Computed properties of BeAu2GeO4 (I-4)

This crystal was modelled from BeAg2GeO4 (I-4) by replacing Ag by Au.

Our DFT code relaxed the cell in r2SCAN, with our DFT code's soft PAW datasets, plane waves to 500 eV, Gaussian smearing of 0.1 eV. A copy was also relaxed with PBEsol (our DFT code), the machine-learned potential SevenNet-0 and the hybrid HSE06 (our DFT code).

Computing times, on virtual CPUs of a shared AMD EPYC server
Method | k-points | One run
r2SCAN (our DFT code) | 11×11×11 | 2.6 min on 1 CPU
PBEsol (our DFT code) | 11×11×11 | 1.8 min on 1 CPU
r2SCAN (our DFT code, second run) | 11×11×11 | 88 s on 1 CPU
TASK (VASP) | 11×11×11 | not given
HSE06 (our DFT code) | 10×10×10 | 65 s on 12 CPUs
SevenNet-0 | n/a | under 1 s on 1 CPU
One run is the wall time to compute the 8-atom cell from scratch, at fixed geometry with those k-points, plus any analysis of its bands, orbitals and charges, which differs between methods.

A machine-learned potential finds that this structure, once disturbed, distorts and gains at least 54 meV per atom. The density of states is a broadened average over interpolated bands, and can be 20% or more from the value at the Fermi level itself.

The crystal is tetragonal (I-4). Its primitive cell in fractional coordinates:
a, b, c = 5.259, 5.259, 5.259 Å; α, β, γ = 123.92°, 123.92°, 83.33°
Be 0.5 0.5 0
O 0.4926 0.8596 0.1128
O 0.1404 0.2532 0.633
O 0.7468 0.3798 0.8872
O 0.6202 0.5074 0.367
Ge 0.75 0.25 0.5
Au 0 0 0
Au 0.25 0.75 0.5

Method | Formation energy (eV/atom) | Volume per atom (Å³) | Density of states at E_F (states/eV per atom) | Highest phonon at Γ (cm⁻¹)
r2SCAN | −1.118 | 12.00 | 0.39 | n/a
PBEsol | −1.008 | 11.86 | 0.44 | 770
SevenNet-0 | −1.056 | 12.55 | n/a | 773
HSE06 | −1.006 | 12.03 | n/a | n/a

It has no band gap in r2SCAN, and the states at the Fermi level are mainly Au d and O p.

At 0 K, r2SCAN finds a vibration that is very soft or unstable.